Relaxed structures: SrCuO6I

Films of SrCuO6I with (11-20) faces were cut to different thicknesses. Each has the bulk's composition, and bare surfaces. Indices refer to the conventional cell of the ordered crystal (P312). The in-plane lattice was held at the bulk's, and all atoms relaxed.

SrCuO6I (P312), spin-polarized, relaxed in r2SCAN:
{"group": "P312", "cell": {"a": 5.119, "c": 5.402}, "sites": [["Cu", "1d", "1/3", "2/3", 0.5], ["I", "1f", "2/3", "1/3", 0.5], ["O", "6l", 0.3842, 0.0151, 0.699], ["Sr", "1a", 0, 0, 0]]}

SrCuO6I (P312), spin-polarized, relaxed in PBEsol:
{"group": "P312", "cell": {"a": 5.131, "c": 5.365}, "sites": [["Cu", "1d", "1/3", "2/3", 0.5], ["I", "1f", "2/3", "1/3", 0.5], ["O", "6l", 0.3835, 0.0139, 0.7019], ["Sr", "1a", 0, 0, 0]]}

The (11-20) surface of SrCuO6I (P312), 5.1 Å film, spin-polarized, relaxed in r2SCAN:
18
Lattice="5.4019 0 0 0 8.8663 0 0 0 17.6042" pbc="T T F"
O 3.918 6.132 6.79
O 1.318 6.518 6.883
O 4.154 8.716 7.153
I 2.788 7.388 7.387
O 1.802 0.157 7.544
Cu 3.245 1.366 7.647
O 4.756 2.216 7.912
Sr 5.309 4.628 8.161
O 2.281 2.777 8.385
O 3.121 7.211 9.219
Sr 0.092 0.194 9.443
O 0.646 6.65 9.692
Cu 2.157 5.799 9.957
O 3.6 4.59 10.061
I 2.614 2.955 10.217
O 1.247 4.282 10.451
O 4.084 2.084 10.721
O 1.484 1.699 10.814

The (11-20) surface of SrCuO6I (P312), 5.1 Å film, spin-polarized, relaxed in PBEsol:
18
Lattice="5.3652 0 0 0 8.8864 0 0 0 17.6042" pbc="T T F"
O 3.889 6.128 6.807
O 1.275 6.554 6.816
O 4.129 8.743 7.169
I 2.748 7.4 7.389
O 1.764 0.175 7.53
Cu 3.211 1.359 7.667
O 4.724 2.209 7.992
Sr 5.27 4.629 8.162
O 2.265 2.792 8.362
O 3.1 7.235 9.242
Sr 0.096 0.186 9.442
O 0.642 6.652 9.612
Cu 2.155 5.802 9.938
O 3.601 4.619 10.074
I 2.617 2.957 10.215
O 1.236 4.3 10.435
O 1.476 1.685 10.797
O 4.09 2.111 10.788

The (11-20) surface of SrCuO6I (P312), 7.7 Å film, spin-polarized, relaxed in r2SCAN:
27
Lattice="5.4019 0 0 0 8.8663 0 0 0 20.1696" pbc="T T F"
O 3.59 6.158 6.542
O 3.861 2.649 6.61
O 3.732 8.817 6.695
Cu 2.845 1.448 7.399
I 2.779 7.417 7.529
Sr 5.301 4.323 7.701
O 1.727 0.069 8.041
O 1.328 6.407 7.967
O 1.963 2.865 8.29
O 3.715 7.182 9.092
O 3.954 1.696 9.476
O 3.885 4.333 9.717
I 2.701 2.86 10.085
Cu 2.701 5.784 10.085
Sr 0 8.757 10.085
O 1.517 4.333 10.453
O 1.448 1.696 10.694
O 1.687 7.182 11.078
O 3.439 2.865 11.88
O 3.675 0.069 12.128
O 4.074 6.407 12.202
Sr 0.1 4.323 12.468
I 2.623 7.417 12.641
Cu 2.557 1.448 12.77
O 1.67 8.817 13.475
O 1.541 2.649 13.559
O 1.812 6.158 13.627

The (11-20) surface of SrCuO6I (P312), 7.7 Å film, spin-polarized, relaxed in PBEsol:
27
Lattice="5.3652 0 0 0 8.8864 0 0 0 20.1696" pbc="T T F"
O 3.604 6.19 6.524
O 3.869 2.631 6.627
O 3.721 8.863 6.694
Cu 2.835 1.447 7.407
I 2.765 7.435 7.523
Sr 5.241 4.312 7.691
O 1.299 6.42 7.933
O 1.709 0.085 8.039
O 1.937 2.861 8.28
O 3.697 7.192 9.108
O 3.949 1.698 9.471
O 3.871 4.354 9.725
I 2.683 2.862 10.085
Cu 2.683 5.796 10.085
Sr 0 8.776 10.085
O 1.494 4.354 10.444
O 1.416 1.698 10.699
O 1.668 7.192 11.061
O 3.428 2.861 11.889
O 3.657 0.085 12.13
O 4.066 6.42 12.237
Sr 0.125 4.312 12.478
I 2.6 7.435 12.646
Cu 2.53 1.447 12.763
O 1.497 2.631 13.542
O 1.644 8.863 13.475
O 1.761 6.19 13.646

The (11-20) surface of SrCuO6I (P312), 10.3 Å film, spin-polarized, relaxed in r2SCAN:
36
Lattice="5.4019 0 0 0 8.8663 0 0 0 22.7349" pbc="T T F"
O 4.22 6.312 6.356
O 4.139 0.074 6.681
O 4.068 2.737 6.745
Cu 3.114 1.395 7.418
I 3.281 7.403 7.421
O 1.902 6.273 7.686
Sr 0.213 4.524 7.824
O 2.091 8.819 7.92
O 2.078 2.748 8.227
O 4.207 7.108 8.966
O 3.881 1.542 9.624
O 4.017 4.256 9.688
I 2.724 2.875 10.057
O 1.582 4.418 10.181
Cu 2.984 5.825 10.151
Sr 5.382 8.692 10.563
O 1.328 1.864 10.746
O 2.066 7.363 10.883
O 3.336 2.93 11.852
O 4.073 6.298 11.988
Sr 0.02 4.259 12.172
Cu 2.418 1.392 12.584
O 3.82 8.852 12.554
I 2.677 7.309 12.678
O 1.385 8.689 13.046
O 1.521 5.976 13.11
O 1.195 2.675 13.769
O 3.324 7.181 14.508
O 3.31 4.386 14.815
Sr 5.189 0.091 14.911
O 3.5 1.84 15.049
I 2.121 2.97 15.314
Cu 2.288 5.828 15.317
O 1.334 7.17 15.99
O 1.263 4.507 16.053
O 1.181 1.879 16.379

The (11-20) surface of SrCuO6I (P312), 10.3 Å film, spin-polarized, relaxed in PBEsol (doubtful):
36
Lattice="5.3652 0 0 0 8.8864 0 0 0 22.7349" pbc="T T F"
O 3.648 6.24 6.423
O 3.602 0.018 6.59
O 3.666 2.688 6.597
Cu 2.72 1.438 7.394
Sr 5.175 4.365 7.54
I 2.766 7.426 7.461
O 1.32 6.37 7.784
O 1.683 0.032 8.063
O 1.78 2.812 8.31
O 3.755 7.169 9.008
O 3.844 1.656 9.405
O 3.812 4.369 9.573
I 2.649 2.887 10.05
Cu 2.773 5.828 10.135
Sr 0.004 8.766 10.18
O 1.534 4.409 10.484
O 1.369 1.796 10.828
O 1.847 7.268 10.968
O 3.519 2.824 11.767
O 3.996 6.239 11.907
O 3.832 8.852 12.251
Cu 2.592 1.385 12.6
Sr 5.361 4.323 12.555
I 2.716 7.331 12.685
O 1.553 8.812 13.161
O 1.521 6.099 13.33
O 1.61 2.725 13.727
O 3.586 7.255 14.425
O 3.682 4.475 14.672
O 4.045 1.926 14.951
Sr 0.19 8.808 15.195
I 2.599 2.983 15.273
Cu 2.645 5.881 15.341
O 1.763 4.461 16.145
O 1.699 7.131 16.138
O 1.717 1.797 16.312
